Relaxed structures: In2O3

Biaxial strain was applied to In2O3 in the (0001) plane. Positive strain is tensile. The atoms and the rest of the lattice relaxed, so that the only stress is the imposed one.

In2O3 (R-3c), -2% biaxial strain in the (0001) plane, relaxed in PBEsol (GPAW):
{"group": "R-3c", "cell": {"a": 5.397, "c": 14.845}, "sites": [["In", "12c", 0, 0, 0.1443], ["O", "18e", 0, 0.2963, 0.75]]}

In2O3 (R-3c), -1% biaxial strain in the (0001) plane, relaxed in PBEsol (GPAW):
{"group": "R-3c", "cell": {"a": 5.452, "c": 14.678}, "sites": [["In", "12c", 0, 0, 0.1434], ["O", "18e", 0, 0.296, 0.75]]}

In2O3 (R-3c), +1% biaxial strain in the (0001) plane, relaxed in PBEsol (GPAW):
{"group": "R-3c", "cell": {"a": 5.562, "c": 14.362}, "sites": [["In", "12c", 0, 0, 0.1418], ["O", "18e", 0, 0.2958, 0.25]]}

In2O3 (R-3c), +2% biaxial strain in the (0001) plane, relaxed in PBEsol (GPAW):
{"group": "R-3c", "cell": {"a": 5.617, "c": 14.213}, "sites": [["In", "12c", 0, 0, 0.141], ["O", "18e", 0, 0.2958, 0.25]]}

In2O3 (R-3c), +2% biaxial strain in the (0001) plane, other dimensions held, relaxed in PBEsol (GPAW):
{"group": "R-3c", "cell": {"a": 5.617, "c": 14.517}, "sites": [["In", "12c", 0, 0, 0.1423], ["O", "18e", 0, 0.2961, 0.25]]}
